Relaxed structures: SrCaO2

In SrCaO2, every Ca atom was replaced by Mg or Cd. Each began in the structure of SrCaO2, and the atoms and the lattice relaxed within its symmetry.

SrCaO2 (R-3m), relaxed in PBE (CP2K):
{"group": "R-3m", "cell": {"a": 3.566, "c": 17.499}, "sites": [["Ca", "3a", 0, 0, 0], ["O", "6c", 0, 0, 0.2546], ["Sr", "3b", 0, 0, 0.5]]}

SrMgO2 (R-3m), relaxed in LDA (VASP):
{"group": "R-3m", "cell": {"a": 3.273, "c": 16.21}, "sites": [["Mg", "3a", 0, 0, 0], ["O", "6c", 0, 0, 0.2629], ["Sr", "3b", 0, 0, 0.5]]}

SrMgO2 (R-3m), relaxed in PBE (CP2K):
{"group": "R-3m", "cell": {"a": 3.383, "c": 16.639}, "sites": [["Mg", "3a", 0, 0, 0], ["O", "6c", 0, 0, 0.2617], ["Sr", "3b", 0, 0, 0.5]]}

SrCdO2 (R-3m), relaxed in PBE (CP2K):
{"group": "R-3m", "cell": {"a": 3.586, "c": 16.811}, "sites": [["Cd", "3a", 0, 0, 0], ["O", "6c", 0, 0, 0.254], ["Sr", "3b", 0, 0, 0.5]]}

SrCdO2 (R-3m), held on the lattice of SrCaO2, relaxed in LDA (VASP):
{"group": "R-3m", "cell": {"a": 3.462, "c": 17.016}, "sites": [["Cd", "3a", 0, 0, 0], ["O", "6c", 0, 0, 0.2545], ["Sr", "3b", 0, 0, 0.5]]}

SrCdO2 (R-3m), held on the lattice of SrCaO2, relaxed in PBE (CP2K):
{"group": "R-3m", "cell": {"a": 3.567, "c": 17.498}, "sites": [["Cd", "3a", 0, 0, 0], ["O", "6c", 0, 0, 0.2536], ["Sr", "3b", 0, 0, 0.5]]}
